V4Se3Te5 (P3m1)

This crystal was derived from Mo4Se3Te5 (P3m1; itself made from MoTe2 by substitution) by replacing Mo by V.

Method
We optimised the atoms and lattice with plane-wave rev-vdW-DF2 in VASP, keeping the symmetry. We then ran LDA (GPAW) on the result.

Computing times, on virtual CPUs of a shared server
Method | k-points | One run
rev-vdW-DF2 (VASP) | 11×11×1 | not given
LDA (GPAW) | 11×11×1 | 16 min on 4 CPUs
One run is the wall time to compute the 12-atom cell from scratch, at fixed geometry with those k-points, plus any analysis of its bands, orbitals and charges, which differs between methods.

The density of states is a broadened average over interpolated bands, and can be 20% or more from the value at the Fermi level itself. The spins were started parallel, and another order may lie lower.

Structure
The crystal is trigonal (P3m1). Its primitive cell in POSCAR format:
V4Se3Te5
1.0
3.0159 0 -1.7412
-3.0159 0 -1.7412
0 26.665 0
Se V Te
3 4 5
Direct
0 0 0.8063
0.3333 0.6667 0.5614
0 0 0.4461
0.3333 0.6667 0.8616
0 0 0.6168
0.3333 0.6667 0.3907
0 0 0.1264
0.3333 0.6667 0.6855
0 0 0.9304
0.3333 0.6667 0.1931
0 0 0.322
0.3333 0.6667 0.0597

Properties
Method | Formation energy (eV/atom) | Spin moment per atom (μB) | Volume per atom (Å³) | Density of states within 0.4 eV of E_F (states/eV per atom)
rev-vdW-DF2 | −0.445 | 0.29 | 23.34 | 0.59
LDA | n/a | 0.17 | n/a | 0.77

It has no band gap in rev-vdW-DF2, and the states at the Fermi level are mainly V d.